Crystal record: Zr2NbSe6 (C2/m)

The starting structure is a calculated one from the Alexandria database (agm005756611).

r2SCAN+D3(BJ): meta-GGA DFT (our DFT code), gave the structure
HSE06+D3(BJ): hybrid DFT (our DFT code), at the r2SCAN+D3(BJ) geometry
rVV10: plane-wave DFT (our DFT code), relaxed for itself

Computing times, on virtual CPUs of a shared AMD EPYC server
Method | k-points | One run
r2SCAN+D3(BJ) (our DFT code) | 9×4×9 | 2.3 min on 1 CPU
r2SCAN+D3(BJ) (GPAW) | 9×4×9 | not given
rVV10 (our DFT code) | 9×4×9 | 97 s on 1 CPU
r2SCAN+SOC (our DFT code) | 9×4×9 | 83 s on 6 CPUs
HSE06+D3(BJ) (our DFT code) | 9×4×9 | 58 s on 12 CPUs
HSE03 (our DFT code) | 9×4×9 | 55 s on 12 CPUs
One run is the wall time to compute the 9-atom cell from scratch, at fixed geometry with those k-points, plus any analysis of its bands, orbitals and charges, which differs between methods.

HSE06+D3(BJ) tends to make a metal's bands too wide and its moments too large, so a GGA is often nearer to measurement. The density of states is a broadened average over interpolated bands, and can be 20% or more from the value at the Fermi level itself. The k-mesh alone can make changes of about 3% in the density of states, so its trend here is hardly resolved.

Monoclinic, C2/m (No. 12), with a = 16.527 Å, b = 3.675 Å, c = 7.639 Å, β = 106.0°
Se 4i (0.1638, 0, 0.075), 4i (0.1656, 0, 0.585), 4i (0.4963, 0, 0.243)
Zr 4i (0.6649, 0, 0.331)
Nb 2a (0, 0, 0)

Formation energy (eV/atom): r2SCAN+D3(BJ) gives −1.327, rVV10 gives −1.097
Volume per atom (Å³): r2SCAN+D3(BJ) gives 24.77, rVV10 gives 25.41
Bulk modulus (GPa): rVV10 gives 36
Density of states at E_F (states/eV per atom): r2SCAN+D3(BJ) gives 0.36, HSE06+D3(BJ) gives 0.27, rVV10 gives 0.41
Shear modulus (GPa): rVV10 gives 16
Highest phonon at Γ (cm⁻¹): rVV10 gives 252

It has no band gap in r2SCAN+D3(BJ), and the states at the Fermi level are mainly Nb d and Zr d. It has none in HSE06+D3(BJ) or HSE03 either.

At 0 K, rVV10 finds no imaginary vibration at the zone centre.